Mo3Ag (P2/m)

The starting structure is that of Mo (Im-3m), with 1/4 of the Mo replaced by Ag in one ordered arrangement.

How was it computed?
We optimised the atoms and lattice with plane-wave LDA in GPAW, keeping the symmetry. For comparison we relaxed it with the machine-learned potential PET-MAD-S 1.6 and RPBE (VASP).

Computing times, on virtual CPUs of a shared server
Method | k-points | One run
LDA (GPAW) | 7×8×7 | 2.7 min on 8 CPUs
RPBE (VASP) | 7×8×7 | not given
r2SCAN (Quantum ESPRESSO) | 7×8×7 | not given
PET-MAD-S 1.6 | n/a | under 1 s on 1 CPU
One run is the wall time to compute the 8-atom cell from scratch, at fixed geometry with those k-points, plus any analysis of its bands, orbitals and charges, which differs between methods.

The density of states is a broadened average over interpolated bands, and can be 20% or more from the value at the Fermi level itself. The k-mesh alone can make changes of about 3% in the density of states, so its trend here is hardly resolved.

Where are the atoms?
The crystal is monoclinic (P2/m). Its primitive cell in POSCAR format:
Mo3Ag
1.0
5.2863 0 -0.0035
0 4.3641 0
-1.3704 0 5.2934
Mo Ag
6 2
Direct
0 0 0
0.733 0.5 0.128
0.5243 0 0.2526
0 0 0.5
0.4757 0 0.7474
0.267 0.5 0.872
0.2492 0.5 0.3637
0.7508 0.5 0.6363

What does the calculation predict?
Property | LDA | PET-MAD-S 1.6 | RPBE
Formation energy (eV/atom) | 0.370 | 0.445 | 0.417
Volume per atom (Å³) | 15.26 | 15.99 | 16.48
Bulk modulus (GPa) | n/a | 197 | n/a
Density of states at E_F (states/eV per atom) | 0.73 | n/a | 0.77

It has no band gap in LDA, and the states at the Fermi level are mainly Mo d.

What is known of its stability?
At 0 K, PET-MAD-S 1.6 finds no imaginary vibration in a supercell of 64 atoms. In LDA it is unstable against its elements.